Relaxed structures: Ni2Cu3Al5

In Ni2Cu3Al5, a fraction x of the Al atoms was replaced by In. Every composition used one cell of 10 atoms with 5 of these sites, and the atoms and the lattice relaxed.

Ni2Cu3Al5 (Cm), relaxed in r2SCAN:
{"group": "Cm", "cell": {"a": 11.807, "b": 4.0, "c": 6.681, "beta": 123.17}, "sites": [["Al", "2a", 0.0008, 0.5, 0.493], ["Al", "2a", 0.1171, 0.5, 0.2316], ["Al", "2a", 0.152, 0, 0.8521], ["Al", "2a", 0.3545, 0.5, 0.1508], ["Al", "2a", 0.3775, 0, 0.7693], ["Cu", "2a", 0.2421, 0.5, 0.7199], ["Cu", "2a", 0.2575, 0, 0.2834], ["Cu", "2a", 0.3922, 0.5, 0.553], ["Ni", "2a", 0.001, 0, 0.9978], ["Ni", "2a", 0.1054, 0, 0.4492]]}

Ni2Cu3Al4In (Cm), relaxed in PBEsol:
{"group": "Cm", "cell": {"a": 12.137, "b": 4.061, "c": 6.745, "beta": 123.56}, "sites": [["Al", "2a", 0.1246, 0.5, 0.2221], ["Al", "2a", 0.1428, 0, 0.8482], ["Al", "2a", 0.3466, 0.5, 0.1482], ["Al", "2a", 0.382, 0, 0.7769], ["Cu", "2a", 0.1235, 0, 0.4528], ["Cu", "2a", 0.2487, 0.5, 0.7271], ["Cu", "2a", 0.2522, 0, 0.2711], ["In", "2a", 0.4995, 0, 0.5004], ["Ni", "2a", 0.3812, 0.5, 0.5489], ["Ni", "2a", 0.4988, 0.5, 0.0044]]}

Ni2Cu3Al2In3 (Cm), relaxed in PBEsol:
{"group": "Cm", "cell": {"a": 12.257, "b": 4.198, "c": 7.021, "beta": 123.37}, "sites": [["Al", "2a", 0.3515, 0.5, 0.1514], ["Al", "2a", 0.4987, 0, 0.4978], ["Cu", "2a", 0.0989, 0, 0.4431], ["Cu", "2a", 0.2411, 0.5, 0.7204], ["Cu", "2a", 0.2652, 0, 0.2891], ["In", "2a", 0.1258, 0.5, 0.2418], ["In", "2a", 0.1479, 0, 0.856], ["In", "2a", 0.3816, 0, 0.7585], ["Ni", "2a", 0.3962, 0.5, 0.5334], ["Ni", "2a", 0.4932, 0.5, 0.0084]]}

Ni2Cu3AlIn4 (Cm), relaxed in PBEsol:
{"group": "Cm", "cell": {"a": 12.483, "b": 4.219, "c": 7.2, "beta": 124.24}, "sites": [["Al", "2a", 0.4985, 0, 0.507], ["Cu", "2a", 0.1092, 0, 0.4515], ["Cu", "2a", 0.2378, 0.5, 0.7049], ["Cu", "2a", 0.262, 0, 0.292], ["In", "2a", 0.1219, 0.5, 0.2416], ["In", "2a", 0.1448, 0, 0.8506], ["In", "2a", 0.3506, 0.5, 0.1467], ["In", "2a", 0.3824, 0, 0.7593], ["Ni", "2a", 0.3935, 0.5, 0.5446], ["Ni", "2a", 0.4992, 0.5, 0.0019]]}

Ni2Cu3In5 (Cm), relaxed in PBEsol:
{"group": "Cm", "cell": {"a": 12.729, "b": 4.313, "c": 7.217, "beta": 124.32}, "sites": [["Cu", "2a", 0.1185, 0, 0.7877], ["Cu", "2a", 0.2454, 0.5, 0.7804], ["Cu", "2a", 0.2555, 0, 0.2225], ["In", "2a", 0.1238, 0.5, 0.013], ["In", "2a", 0.1429, 0, 0.436], ["In", "2a", 0.3507, 0.5, 0.5537], ["In", "2a", 0.3812, 0, 0.996], ["In", "2a", 0.4993, 0, 0.4956], ["Ni", "2a", 0.3839, 0.5, 0.22], ["Ni", "2a", 0.499, 0.5, 0.9952]]}
